Relaxed structures: Ga5P3As2

Films of Ga5P3As2 with (100) faces were cut to different thicknesses. Each has the bulk's composition, and bare surfaces. Indices refer to the conventional cell of the ordered crystal (I-4m2). On the cubic axes of the simpler crystal in which P and As aren't told apart, (100) is of the type {110}. The in-plane lattice was held at the bulk's, and all atoms relaxed.

Ga5P3As2 (I-4m2), relaxed in PBE (Quantum ESPRESSO):
{"group": "I-4m2", "cell": {"a": 3.961, "c": 27.958}, "sites": [["As", "4f", 0, 0.5, 0.6492], ["Ga", "2b", 0, 0, 0.5], ["Ga", "4e", 0, 0, 0.0969], ["Ga", "4e", 0, 0, 0.2985], ["P", "2c", 0, 0.5, 0.25], ["P", "4f", 0, 0.5, 0.0485]]}

The (100) surface of Ga5P3As2 (I-4m2), 4.0 Å film, relaxed in PBE (Quantum ESPRESSO):
20
Lattice="3.961 0 0 0 27.9579 0 0 0 14.981" pbc="T T F"
As 0 23.821 4.292
As 0 17.435 4.919
Ga 1.98 22.681 5.166
Ga 0 19.688 5.822
Ga 0 25.413 6.125
Ga 1.98 16.797 6.204
P 1.98 20.78 6.462
P 0 1.649 6.788
Ga 1.98 0.405 7.027
P 1.98 26.069 7.205
P 0 12.09 7.776
Ga 0 14.384 7.954
P 1.98 15.628 8.193
P 0 6.801 8.519
Ga 0 2.818 8.777
Ga 1.98 11.434 8.856
Ga 1.98 5.709 9.159
Ga 0 8.702 9.816
As 1.98 3.456 10.062
As 1.98 9.842 10.689

The (100) surface of Ga5P3As2 (I-4m2), 5.9 Å film, relaxed in PBE (Quantum ESPRESSO):
30
Lattice="3.961 0 0 0 27.9579 0 0 0 16.9621" pbc="T T F"
As 0 18.216 6.208
As 0 23.783 6.208
P 0 1.307 6.323
P 0 6.999 6.321
P 0 12.686 6.324
Ga 1.98 5.816 6.837
Ga 1.98 11.506 6.84
Ga 1.98 0.14 6.872
Ga 1.98 16.954 6.858
Ga 1.98 22.524 6.863
Ga 0 2.428 8.481
As 1.98 3.946 8.481
Ga 0 8.115 8.481
As 1.98 9.632 8.481
Ga 0 13.813 8.481
P 1.98 15.21 8.481
Ga 0 19.369 8.481
P 1.98 20.774 8.481
Ga 0 24.934 8.481
P 1.98 26.336 8.481
Ga 1.98 0.14 10.09
Ga 1.98 5.816 10.125
Ga 1.98 11.506 10.122
Ga 1.98 16.954 10.104
Ga 1.98 22.524 10.099
P 0 1.307 10.639
P 0 6.999 10.641
P 0 12.686 10.638
As 0 18.216 10.754
As 0 23.783 10.754

The (100) surface of Ga5P3As2 (I-4m2), 7.9 Å film, relaxed in PBE (Quantum ESPRESSO):
40
Lattice="3.961 0 0 0 27.9579 0 0 0 18.9431" pbc="T T F"
P 0 7.047 6.12
P 0 1.226 6.195
P 0 12.806 6.348
As 0 23.687 6.295
As 0 18.225 6.379
Ga 1.98 5.904 6.719
Ga 1.98 0.142 6.899
Ga 1.98 11.638 6.892
Ga 1.98 17.018 7.14
Ga 1.98 22.521 7.121
Ga 0 2.557 8.179
Ga 0 8.231 8.196
As 1.98 4.035 8.298
As 1.98 9.703 8.389
Ga 0 25.032 8.406
Ga 0 13.898 8.477
P 1.98 26.402 8.523
Ga 0 19.456 8.559
P 1.98 15.254 8.691
P 1.98 20.821 8.744
P 0 6.842 10.199
P 0 1.275 10.252
Ga 1.98 5.477 10.384
P 0 12.423 10.42
Ga 1.98 11.053 10.537
Ga 1.98 27.877 10.466
As 0 18.014 10.645
As 0 23.682 10.555
Ga 1.98 22.21 10.747
Ga 1.98 16.536 10.764
Ga 0 3.039 11.803
Ga 0 8.542 11.822
Ga 0 14.121 12.044
Ga 0 25.617 12.052
Ga 0 19.883 12.224
As 1.98 4.246 12.564
As 1.98 9.708 12.648
P 1.98 26.785 12.596
P 1.98 15.205 12.748
P 1.98 21.026 12.823
